Relaxed structures: InGaAl3Sb5

The Al and In atoms of InGaAl3Sb5 were arranged in different patterns on the sites that they share. All patterns used one cell of 20 atoms with 8 of these sites, and the atoms and the lattice relaxed.

InGaAl3Sb5 (R3m), R3m order with 14% unlike pairs, relaxed in r2SCAN (VASP):
{"group": "R3m", "cell": {"a": 4.419, "c": 54.054}, "sites": [["Al", "3a", 0, 0, 0.1983], ["Al", "3a", 0, 0, 0.4005], ["Al", "3a", 0, 0, 0.7993], ["Ga", "3a", 0, 0, 0.0019], ["In", "3a", 0, 0, 0.5999], ["Sb", "3a", 0, 0, 0.1487], ["Sb", "3a", 0, 0, 0.351], ["Sb", "3a", 0, 0, 0.5475], ["Sb", "3a", 0, 0, 0.7498], ["Sb", "3a", 0, 0, 0.953]]}

InGaAl3Sb5 (R3m), R3m order with 14% unlike pairs, relaxed in PBEsol (VASP):
{"group": "R3m", "cell": {"a": 4.406, "c": 53.884}, "sites": [["Al", "3a", 0, 0, 0.1984], ["Al", "3a", 0, 0, 0.4004], ["Al", "3a", 0, 0, 0.7994], ["Ga", "3a", 0, 0, 0.0019], ["In", "3a", 0, 0, 0.5999], ["Sb", "3a", 0, 0, 0.1488], ["Sb", "3a", 0, 0, 0.3509], ["Sb", "3a", 0, 0, 0.5476], ["Sb", "3a", 0, 0, 0.7498], ["Sb", "3a", 0, 0, 0.9529]]}

InGaAl3Sb5 (R3m), R3m order with 29% unlike pairs, relaxed in r2SCAN (VASP):
{"group": "R3m", "cell": {"a": 4.419, "c": 54.115}, "sites": [["Al", "3a", 0, 0, 0.3991], ["Al", "3a", 0, 0, 0.6019], ["Al", "3a", 0, 0, 0.798], ["Ga", "3a", 0, 0, 0.0006], ["In", "3a", 0, 0, 0.2005], ["Sb", "3a", 0, 0, 0.0498], ["Sb", "3a", 0, 0, 0.2527], ["Sb", "3a", 0, 0, 0.4487], ["Sb", "3a", 0, 0, 0.6514], ["Sb", "3a", 0, 0, 0.8472]]}

InGaAl3Sb5 (R3m), R3m order with 29% unlike pairs, relaxed in PBEsol (VASP):
{"group": "R3m", "cell": {"a": 4.406, "c": 53.902}, "sites": [["Al", "3a", 0, 0, 0.2019], ["Al", "3a", 0, 0, 0.3981], ["Al", "3a", 0, 0, 0.6009], ["Ga", "3a", 0, 0, 0.9994], ["In", "3a", 0, 0, 0.7995], ["Sb", "3a", 0, 0, 0.1526], ["Sb", "3a", 0, 0, 0.3486], ["Sb", "3a", 0, 0, 0.5513], ["Sb", "3a", 0, 0, 0.7473], ["Sb", "3a", 0, 0, 0.9502]]}

InGaAl3Sb5 (R3m), R3m order with 21% unlike pairs, relaxed in r2SCAN (VASP):
{"group": "R3m", "cell": {"a": 4.417, "c": 108.246}, "sites": [["Al", "3a", 0, 0, 0.1015], ["Al", "3a", 0, 0, 0.1995], ["Al", "3a", 0, 0, 0.5984], ["Al", "3a", 0, 0, 0.6996], ["Al", "3a", 0, 0, 0.801], ["Al", "3a", 0, 0, 0.899], ["Ga", "3a", 0, 0, 0.0003], ["Ga", "3a", 0, 0, 0.5003], ["In", "3a", 0, 0, 0.2997], ["In", "3a", 0, 0, 0.4008], ["Sb", "3a", 0, 0, 0.025], ["Sb", "3a", 0, 0, 0.1263], ["Sb", "3a", 0, 0, 0.2243], ["Sb", "3a", 0, 0, 0.3258], ["Sb", "3a", 0, 0, 0.4269], ["Sb", "3a", 0, 0, 0.5249], ["Sb", "3a", 0, 0, 0.623], ["Sb", "3a", 0, 0, 0.7242], ["Sb", "3a", 0, 0, 0.8257], ["Sb", "3a", 0, 0, 0.9238]]}

InGaAl3Sb5 (R3m), R3m order with 21% unlike pairs, relaxed in PBEsol (VASP):
{"group": "R3m", "cell": {"a": 4.405, "c": 107.844}, "sites": [["Al", "3a", 0, 0, 0.101], ["Al", "3a", 0, 0, 0.199], ["Al", "3a", 0, 0, 0.3005], ["Al", "3a", 0, 0, 0.4015], ["Al", "3a", 0, 0, 0.8005], ["Al", "3a", 0, 0, 0.8985], ["Ga", "3a", 0, 0, 0.4997], ["Ga", "3a", 0, 0, 0.9997], ["In", "3a", 0, 0, 0.5992], ["In", "3a", 0, 0, 0.7003], ["Sb", "3a", 0, 0, 0.0762], ["Sb", "3a", 0, 0, 0.1743], ["Sb", "3a", 0, 0, 0.2758], ["Sb", "3a", 0, 0, 0.3769], ["Sb", "3a", 0, 0, 0.4751], ["Sb", "3a", 0, 0, 0.5731], ["Sb", "3a", 0, 0, 0.6742], ["Sb", "3a", 0, 0, 0.7757], ["Sb", "3a", 0, 0, 0.8737], ["Sb", "3a", 0, 0, 0.9751]]}

InGaAl3Sb5 (R3m), R3m order with 7% unlike pairs, relaxed in r2SCAN (VASP):
{"group": "R3m", "cell": {"a": 4.42, "c": 108.287}, "sites": [["Al", "3a", 0, 0, 0.2015], ["Al", "3a", 0, 0, 0.2999], ["Al", "3a", 0, 0, 0.3978], ["Al", "3a", 0, 0, 0.6004], ["Al", "3a", 0, 0, 0.6984], ["Al", "3a", 0, 0, 0.9009], ["Ga", "3a", 0, 0, 0.5022], ["Ga", "3a", 0, 0, 0.9991], ["In", "3a", 0, 0, 0.0986], ["In", "3a", 0, 0, 0.8012], ["Sb", "3a", 0, 0, 0.0724], ["Sb", "3a", 0, 0, 0.1767], ["Sb", "3a", 0, 0, 0.2751], ["Sb", "3a", 0, 0, 0.3731], ["Sb", "3a", 0, 0, 0.4777], ["Sb", "3a", 0, 0, 0.5756], ["Sb", "3a", 0, 0, 0.6737], ["Sb", "3a", 0, 0, 0.7752], ["Sb", "3a", 0, 0, 0.8762], ["Sb", "3a", 0, 0, 0.9745]]}

InGaAl3Sb5 (R3m), R3m order with 7% unlike pairs, relaxed in PBEsol (VASP):
{"group": "R3m", "cell": {"a": 4.406, "c": 107.835}, "sites": [["Al", "3a", 0, 0, 0.0991], ["Al", "3a", 0, 0, 0.3016], ["Al", "3a", 0, 0, 0.3996], ["Al", "3a", 0, 0, 0.6021], ["Al", "3a", 0, 0, 0.7001], ["Al", "3a", 0, 0, 0.7986], ["Ga", "3a", 0, 0, 0.0009], ["Ga", "3a", 0, 0, 0.4978], ["In", "3a", 0, 0, 0.1988], ["In", "3a", 0, 0, 0.9014], ["Sb", "3a", 0, 0, 0.0255], ["Sb", "3a", 0, 0, 0.1239], ["Sb", "3a", 0, 0, 0.2248], ["Sb", "3a", 0, 0, 0.3264], ["Sb", "3a", 0, 0, 0.4244], ["Sb", "3a", 0, 0, 0.5223], ["Sb", "3a", 0, 0, 0.6269], ["Sb", "3a", 0, 0, 0.7249], ["Sb", "3a", 0, 0, 0.8233], ["Sb", "3a", 0, 0, 0.9275]]}
